Relaxed structures: HfZrMo2O8

In HfZrMo2O8, every Mo atom was replaced by Si, V or Ge. Each began in the structure of HfZrMo2O8, and the atoms and the lattice relaxed within its symmetry.

HfZrV2O8 (C222), spin-polarized, unstable to distortion according to a learned potential, relaxed in PBE (VASP):
{"group": "C222", "cell": {"a": 5.483, "b": 10.121, "c": 5.484}, "sites": [["Hf", "2c", 0, 0.5, 0.5], ["O", "4g", 0, 0.2184, 0], ["O", "4h", 0, 0.2844, 0.5], ["O", "8l", 0.2496, 0.443, 0.7488], ["V", "4k", 0.25, 0.25, 0.7504], ["Zr", "2a", 0, 0, 0]]}

HfZrGe2O8 (C222), held on the lattice of HfZrMo2O8, relaxed in PBE (VASP):
{"group": "C222", "cell": {"a": 5.586, "b": 10.562, "c": 5.588}, "sites": [["Ge", "4k", 0.25, 0.25, 0.749], ["Hf", "2c", 0, 0.5, 0.5], ["O", "4g", 0, 0.2075, 0], ["O", "4h", 0, 0.2936, 0.5], ["O", "8l", 0.249, 0.4353, 0.7484], ["Zr", "2a", 0, 0, 0]]}
